Relaxed structures: GeSe2

Films of GeSe2 with (110) faces were cut to different thicknesses. Each has the bulk's composition, and bare surfaces. The in-plane lattice was held at the bulk's, and all atoms relaxed.

The (110) surface of GeSe2 (I-42d), 8.5 Å film, relaxed in PBE (GPAW):
12
Lattice="6.4451 0.0001 0 -0.7809 6.3976 0 0 0 19.5293" pbc="T T F"
Se 1.185 2.248 5.408
Se 3.221 5.524 6.69
Ge 2.469 3.256 6.85
Ge 3.148 0.041 8.737
Se 3.67 2.393 8.695
Se 0.078 5.73 8.689
Ge 6.37 0.041 10.792
Se 0.447 2.393 10.834
Se 3.3 5.73 10.841
Ge 5.692 3.257 12.68
Se -0.002 5.524 12.839
Se 4.408 2.249 14.121

The (110) surface of GeSe2 (I-42d), 10.7 Å film, relaxed in PBE (GPAW):
15
Lattice="6.4451 0.0001 0 -0.7809 6.3976 0 0 0 21.6655" pbc="T T F"
Se 1.216 2.252 5.422
Se 3.221 5.561 6.641
Ge 2.501 3.287 6.844
Ge 3.204 0.087 8.706
Se 3.721 2.438 8.687
Se 0.14 5.744 8.725
Ge 6.423 0.02 10.833
Se 3.359 5.678 10.768
Se 0.435 2.375 10.897
Se -0.021 5.563 12.94
Se 3.695 2.409 12.979
Ge 5.966 3.206 12.959
Ge 2.704 3.517 14.821
Se 0.534 2.527 15.025
Se 3.576 4.917 16.243

The (110) surface of GeSe2 (I-42d), 12.8 Å film, relaxed in PBE (GPAW):
18
Lattice="6.4451 0.0001 0 -0.7809 6.3976 0 0 0 23.8017" pbc="T T F"
Se 1.205 2.229 5.429
Se 3.215 5.536 6.649
Ge 2.492 3.264 6.85
Ge 3.182 0.061 8.709
Se 3.708 2.41 8.693
Se 0.111 5.736 8.694
Se 3.328 5.646 10.773
Ge 5.613 6.376 10.811
Se 0.437 2.329 10.923
Se 0.047 5.528 12.879
Se 3.719 2.447 13.029
Ge 6.003 3.177 12.99
Se 0.502 2.537 15.107
Ge 2.792 3.26 15.093
Se 3.317 5.609 15.108
Ge 2.882 0.065 16.951
Se 3.605 2.338 17.153
Se 0.815 5.428 18.372

The (110) surface of GeSe2 (I-42d), 15.0 Å film, relaxed in PBE (GPAW):
21
Lattice="6.4451 0.0001 0 -0.7809 6.3976 0 0 0 25.9378" pbc="T T F"
Se 1.208 2.242 5.432
Se 3.233 5.544 6.647
Ge 2.505 3.272 6.847
Ge 3.203 0.071 8.707
Se 3.732 2.419 8.681
Se 0.131 5.75 8.694
Ge 6.414 0.002 10.809
Se 3.351 5.661 10.773
Se 0.441 2.358 10.891
Se 0.074 5.563 12.878
Ge 6.04 3.212 12.969
Se 3.764 2.451 13.06
Se 0.545 2.475 15.047
Ge 2.826 3.23 15.129
Se 3.283 5.584 15.164
Ge 3.15 0.011 17.231
Se 3.586 2.372 17.243
Se 0.102 5.598 17.256
Ge 6.332 0.316 19.091
Se 3.385 5.715 19.291
Se 0.753 1.728 20.506
